SrPbTi2O6 (I4mm)

This crystal was built from PbTiO3 (P4mm) by replacing 50% of the Pb by Sr in an ordered pattern.

We optimised the atoms and lattice with plane-wave PBEsol in Quantum ESPRESSO, keeping the symmetry. We then ran the hybrid HSE03 (VASP) and mBJ (VASP) on the result. For comparison we relaxed it with the machine-learned potential MACE-MPA-0.

Computing times, on virtual CPUs of a shared server
Method | k-points | One run
PBEsol (Quantum ESPRESSO) | 6×6×6 | 2.7 min on 2 CPUs
mBJ (VASP) | 6×6×6 | not given
HSE03 (VASP) | 3×3×3 | not given
MACE-MPA-0 | n/a | under 1 s on 1 CPU
One run is the wall time to compute the 10-atom cell from scratch, at fixed geometry with those k-points, plus any analysis of its bands, orbitals and charges, which differs between methods.

The HSE03 k-mesh misses a band edge, which was reached by a step of 0.23 eV along the PBEsol bands. Spin-orbit coupling is left out of the properties listed below, though the crystal holds Pb. In PBEsol, the valence edge lies off the points of symmetry and was only roughly located, which at times puts the hole mass 10% or more off.

Property | Method and value
Band gap (eV) | PBEsol gives 1.96, HSE03 gives 2.96, mBJ gives 2.65
Formation energy (eV/atom) | PBEsol gives −2.838, MACE-MPA-0 gives −2.884
Volume per atom (Å³) | PBEsol gives 12.09, MACE-MPA-0 gives 12.72
Harmonic-mean hole mass (m_e) | PBEsol gives 0.95

In PBEsol the gap is indirect; the valence edge is mainly O p and Pb s; the conduction edge is mainly Ti d.

At 0 K, MACE-MPA-0 finds it unstable against strain.

The crystal is tetragonal (I4mm). Its primitive cell in fractional coordinates:
a, b, c = 5.504, 5.504, 5.575 Å; α, β, γ = 119.58°, 119.58°, 90°
O 0.5089 0.0045 0.5135
O 0.0045 0.5089 0.5135
O 0.0045 0.0045 0.5135
O 0.5089 0.5089 0.5135
O 0.51 0.01 0.02
O 0.01 0.51 0.02
Ti 0.2818 0.7818 0.5637
Ti 0.7818 0.2818 0.5637
Sr 0.0339 0.0339 0.0679
Pb 0.5456 0.5456 0.0913

Ti has 6 O at 1.82 to 2.17 Å.